Relaxed structures: Y2ScInN4

Films of Y2ScInN4 with (100) faces were cut to different thicknesses. Each has the bulk's composition, and bare surfaces. Indices refer to the conventional cell of the ordered crystal (I4/mmm). On the tetragonal axes of the simpler crystal in which In and Sc aren't told apart, (100) is of the type {110}. The in-plane lattice was held at the bulk's, and all atoms relaxed.

The (100) surface of Y2ScInN4 (I4/mmm), 4.8 Å film, relaxed in PBE:
16
Lattice="4.7679 0 0 0 9.5889 0 0 0 15.3839" pbc="T T F"
N 0 0 6.442
Y 0 2.386 6.457
Y 0 7.203 6.457
N 2.384 2.274 6.623
N 0 4.794 6.619
N 2.384 7.314 6.623
Sc 2.384 0 6.656
In 2.384 4.794 6.697
In 0 0 8.687
Sc 0 4.794 8.728
N 2.384 0 8.765
N 0 2.52 8.761
N 0 7.069 8.761
Y 2.384 2.408 8.927
N 2.384 4.794 8.942
Y 2.384 7.181 8.927

The (100) surface of Y2ScInN4 (I4/mmm), 7.2 Å film, relaxed in PBE:
24
Lattice="4.7679 0 0 0 9.5889 0 0 0 17.7679" pbc="T T F"
N 2.384 2.235 6.544
Y 0 2.377 6.486
Y 0 7.211 6.486
N 2.384 7.354 6.544
N 0 0 6.612
N 0 4.794 6.61
In 2.384 4.794 6.593
Sc 2.384 0 6.725
In 0 0 8.884
N 2.384 0 8.884
Y 2.384 2.444 8.884
N 0 2.559 8.884
Sc 0 4.794 8.884
N 2.384 4.794 8.884
N 0 7.03 8.884
Y 2.384 7.145 8.884
Sc 2.384 0 11.043
N 0 0 11.156
N 2.384 2.235 11.224
N 0 4.794 11.158
In 2.384 4.794 11.175
N 2.384 7.354 11.224
Y 0 2.377 11.281
Y 0 7.211 11.281

The (100) surface of Y2ScInN4 (I4/mmm), 9.5 Å film, relaxed in PBE:
32
Lattice="4.7679 0 0 0 9.5889 0 0 0 20.1518" pbc="T T F"
Y 0 2.391 6.473
Y 0 7.198 6.473
N 0 0 6.581
N 2.384 2.253 6.566
N 0 4.794 6.63
In 2.384 4.794 6.645
N 2.384 7.336 6.566
Sc 2.384 0 6.725
In 0 0 8.843
N 0 2.556 8.834
N 0 7.033 8.834
N 2.384 0 8.883
Y 2.384 2.42 8.905
Sc 0 4.794 8.875
Y 2.384 7.169 8.905
N 2.384 4.794 8.953
N 0 0 11.199
Y 0 2.375 11.247
Y 0 7.214 11.247
Sc 2.384 0 11.277
N 2.384 2.238 11.318
N 0 4.794 11.269
In 2.384 4.794 11.309
N 2.384 7.351 11.318
Sc 0 4.794 13.427
In 0 0 13.507
N 2.384 0 13.521
N 0 2.541 13.585
N 2.384 4.794 13.571
N 0 7.048 13.585
Y 2.384 2.403 13.679
Y 2.384 7.186 13.679

The (100) surface of Y2ScInN4 (I4/mmm), 11.9 Å film, relaxed in PBE:
40
Lattice="4.7679 0 0 0 9.5889 0 0 0 22.5357" pbc="T T F"
Y 0 2.385 6.475
Y 0 7.204 6.475
N 0 0 6.598
N 2.384 2.246 6.557
N 0 4.794 6.635
In 2.384 4.794 6.635
N 2.384 7.343 6.557
Sc 2.384 0 6.73
In 0 0 8.871
N 2.384 0 8.896
Y 2.384 2.417 8.896
N 0 2.548 8.85
Sc 0 4.794 8.886
N 2.384 4.794 8.937
N 0 7.041 8.85
Y 2.384 7.172 8.896
N 0 0 11.268
Sc 2.384 0 11.268
N 2.384 2.228 11.268
Y 0 2.391 11.268
N 0 4.794 11.268
In 2.384 4.794 11.268
Y 0 7.198 11.268
N 2.384 7.36 11.268
N 2.384 0 13.639
Y 2.384 2.417 13.64
Sc 0 4.794 13.649
N 2.384 4.794 13.599
Y 2.384 7.172 13.64
In 0 0 13.665
N 0 2.548 13.685
N 0 7.041 13.685
Sc 2.384 0 15.806
N 0 0 15.937
N 0 4.794 15.901
In 2.384 4.794 15.901
N 2.384 2.246 15.979
N 2.384 7.343 15.979
Y 0 2.385 16.061
Y 0 7.204 16.061
